Relaxed structures: MnSb4

The outermost plane of Sb on both faces of a (110) film of MnSb4 was replaced by P or Bi. The film has 10 atoms in its cell. They relaxed, at the in-plane lattice that an earlier step gave it.

A (110) film of MnSb4, about 8 Å thick, spin-polarized, relaxed in PBE (VASP):
10
Lattice="5.787 -0.0011 0 -2.0277 6.0583 0 0 0 20.4336" pbc="T T F"
Sb 1.609 5.674 6.578
Sb 3.695 3.745 7.017
Mn 3.026 1.517 8.368
Sb -0.238 5.15 8.764
Sb 1.239 2.864 9.849
Sb 4.547 1.503 10.584
Sb 3.996 5.276 11.67
Mn 2.76 2.85 12.066
Sb 2.091 0.622 13.417
Sb 2.15 4.752 13.856

A (110) film of MnSb4, about 8 Å thick, with P for the outermost Sb, spin-polarized, relaxed in PBE (VASP):
10
Lattice="5.787 -0.0011 0 -2.0277 6.0583 0 0 0 20.2788" pbc="T T F"
Sb 3.538 3.942 6.984
P 1.699 5.698 7
Mn 3.109 1.523 8.229
Sb -0.155 5.125 8.682
Sb 1.267 2.791 9.754
Sb 4.519 1.576 10.525
Sb 3.913 5.301 11.596
Mn 2.678 2.844 12.05
Sb 2.248 0.425 13.295
P 2.06 4.727 13.278

A (110) film of MnSb4, about 8 Å thick, with Bi for the outermost Sb, spin-polarized, relaxed in PBE (VASP):
10
Lattice="5.787 -0.0011 0 -2.0277 6.0583 0 0 0 20.2788" pbc="T T F"
Bi 1.522 5.56 6.302
Sb 3.806 3.776 6.943
Mn 3.075 1.509 8.22
Sb -0.186 5.175 8.761
Sb 1.261 2.831 9.758
Sb 4.525 1.536 10.521
Sb 3.944 5.251 11.517
Mn 2.711 2.858 12.059
Sb 1.98 0.591 13.336
Bi 2.236 4.866 13.977
